Cubic NaSr2NbS6 from first principles

This crystal was built from NaSr2OsS6 (Fm-3m; itself made from Ba2NaOsO6 by substitution) by replacing Os by Nb.

How was it computed?
The geometry is from PBEsol (GPAW, 500 eV cutoff) under symmetry constraints. Values from the machine-learned potential SevenNet-l3i5 follow a separate relaxation.

Computing times, on virtual CPUs of a shared server
Method | k-points | One run
PBEsol (GPAW) | 6×6×6 | 2 min on 2 CPUs
SevenNet-l3i5 | n/a | under 1 s on 1 CPU
One run is the wall time to compute the 10-atom cell from scratch, at fixed geometry with those k-points, plus any analysis of its bands, orbitals and charges, which differs between methods.

A machine-learned potential finds that this structure, once disturbed, distorts and gains at least 269 meV per atom. The density of states is a broadened average over interpolated bands, and can be 20% or more from the value at the Fermi level itself. The formation energy's elemental references include the S8 molecule.

Where are the atoms?
The crystal is cubic (Fm-3m). Its primitive cell in extended XYZ format, in Å:
10
Lattice="0 4.8923 4.8923 4.8923 0 4.8923 4.8923 4.8923 0" pbc="T T T"
Na 4.892 4.892 4.892
S 4.892 7.4 4.892
S 4.892 4.892 2.385
S 4.892 4.892 7.4
S 2.385 4.892 4.892
S 4.892 2.385 4.892
S 7.4 4.892 4.892
Sr 2.446 2.446 2.446
Sr 7.339 7.339 7.339
Nb 0 0 0

What is known of its stability?
At 0 K, SevenNet-l3i5 finds it unstable, with imaginary vibration at the zone centre (down to 115i cm⁻¹).

What does the calculation predict?
Property | PBEsol | SevenNet-l3i5
Formation energy (eV/atom) | −1.068 | −1.031
Volume per atom (Å³) | 23.42 | 25.04
Density of states at E_F (states/eV per atom) | 0.79 | n/a

It has no band gap in PBEsol, and the states at the Fermi level are mainly S p.